Relaxed structures: InNbO2Te2

A uniaxial stress strained InNbO2Te2 along [001]. Positive strain is tensile. Indices refer to the conventional cell of the ordered crystal (P21). The atoms and the rest of the lattice relaxed, so that the only stress is the imposed one.

InNbO2Te2 (P21), relaxed in PBEsol (VASP):
{"group": "P2_1", "cell": {"a": 6.413, "b": 6.086, "c": 6.425, "beta": 100.38}, "sites": [["In", "2a", 0.3289, 0.3003, 0.0023], ["Nb", "2a", 0.1497, 0.6785, 0.5618], ["O", "2a", 0.0422, 0.4225, 0.4023], ["O", "2a", 0.3507, 0.6034, 0.7896], ["Te", "2a", 0.1054, 0.9338, 0.1669], ["Te", "2a", 0.47, 0.0614, 0.6598]]}

InNbO2Te2 (P21), -2% uniaxial strain along [001], relaxed in PBEsol (VASP):
{"group": "P2_1", "cell": {"a": 6.293, "b": 6.112, "c": 6.431, "beta": 99.89}, "sites": [["In", "2a", 0.0045, 0.6994, 0.3307], ["Nb", "2a", 0.4391, 0.8221, 0.8519], ["O", "2a", 0.2082, 0.8949, 0.6509], ["O", "2a", 0.3999, 0.5781, 0.0425], ["Te", "2a", 0.1614, 0.0678, 0.1048], ["Te", "2a", 0.344, 0.4377, 0.5311]]}

InNbO2Te2 (P21), -1% uniaxial strain along [001], relaxed in PBEsol (VASP):
{"group": "P2_1", "cell": {"a": 6.357, "b": 6.099, "c": 6.421, "beta": 100.13}, "sites": [["In", "2a", 0.0034, 0.6995, 0.3299], ["Nb", "2a", 0.4386, 0.8218, 0.8511], ["O", "2a", 0.2092, 0.8957, 0.6501], ["O", "2a", 0.401, 0.5777, 0.0422], ["Te", "2a", 0.164, 0.0671, 0.1051], ["Te", "2a", 0.3423, 0.4382, 0.5305]]}

InNbO2Te2 (P21), +1% uniaxial strain along [001], relaxed in PBEsol (VASP):
{"group": "P2_1", "cell": {"a": 6.409, "b": 6.074, "c": 6.485, "beta": 100.65}, "sites": [["In", "2a", 0.3279, 0.3, 0.0012], ["Nb", "2a", 0.1503, 0.679, 0.5624], ["O", "2a", 0.0419, 0.4231, 0.4032], ["O", "2a", 0.3513, 0.6024, 0.7886], ["Te", "2a", 0.1056, 0.9347, 0.1696], ["Te", "2a", 0.4705, 0.0609, 0.6615]]}

InNbO2Te2 (P21), +2% uniaxial strain along [001], relaxed in PBEsol (VASP):
{"group": "P2_1", "cell": {"a": 6.408, "b": 6.063, "c": 6.548, "beta": 100.92}, "sites": [["In", "2a", 0.3265, 0.2999, 0.9998], ["Nb", "2a", 0.1506, 0.6794, 0.5628], ["O", "2a", 0.042, 0.4236, 0.4042], ["O", "2a", 0.3518, 0.6009, 0.787], ["Te", "2a", 0.1059, 0.9359, 0.1724], ["Te", "2a", 0.4709, 0.0602, 0.6639]]}

InNbO2Te2 (P21), +2% uniaxial strain along [001], other dimensions held, relaxed in PBEsol (VASP):
{"group": "P2_1", "cell": {"a": 6.418, "b": 6.086, "c": 6.553, "beta": 100.6}, "sites": [["In", "2a", 0.3235, 0.3025, 0.9972], ["Nb", "2a", 0.1499, 0.6786, 0.5612], ["O", "2a", 0.0412, 0.4236, 0.4043], ["O", "2a", 0.3496, 0.5995, 0.7834], ["Te", "2a", 0.1074, 0.9371, 0.1725], ["Te", "2a", 0.4719, 0.0587, 0.6665]]}
